Relaxed structures: TaWTe4

One point defect at a time was put into TaWTe4: Te vacancy (next to 3 W); Te interstitial. The perfect cell has 24 atoms. Its lattice was held, and the atoms relaxed.

A neutral Te vacancy (next to 3 W) in TaWTe4 (P-6m2), 24-atom cell, relaxed in rev-vdW-DF2 (VASP):
{"group": "P3m1", "cell": {"a": 7.236, "c": 14.008}, "sites": [["Ta", "1c", "2/3", "1/3", 0.5041], ["Ta", "3d", 0.1767, 0.3534, 0.5018], ["Te", "1a", 0, 0, 0.3771], ["Te", "1a", 0, 0, 0.6264], ["Te", "1b", "1/3", "2/3", 0.1387], ["Te", "3d", 0.3245, 0.1622, 0.1191], ["Te", "3d", 0.3317, 0.1659, 0.8713], ["Te", "3d", 0.5, 0, 0.638], ["Te", "3d", 0.502, 0.004, 0.368], ["W", "1c", "2/3", "1/3", 0.9969], ["W", "3d", 0.1858, 0.3716, 0.9966]]}

A neutral Te interstitial in TaWTe4 (P-6m2), 24-atom cell, relaxed in rev-vdW-DF2 (VASP):
{"group": "P3m1", "cell": {"a": 7.236, "c": 14.008}, "sites": [["Ta", "1a", 0, 0, 0.5099], ["Ta", "3d", 0.0396, 0.5198, 0.5177], ["Te", "1a", 0, 0, 0.2787], ["Te", "1b", "1/3", "2/3", 0.366], ["Te", "1b", "1/3", "2/3", 0.6621], ["Te", "1c", "2/3", "1/3", 0.1127], ["Te", "1c", "2/3", "1/3", 0.8518], ["Te", "3d", 0.1654, 0.3309, 0.8562], ["Te", "3d", 0.1701, 0.3402, 0.1064], ["Te", "3d", 0.3321, 0.1661, 0.6409], ["Te", "3d", 0.3712, 0.1856, 0.3923], ["W", "1a", 0, 0, 0.9833], ["W", "3d", 0.5034, 0.0068, 0.9808]]}
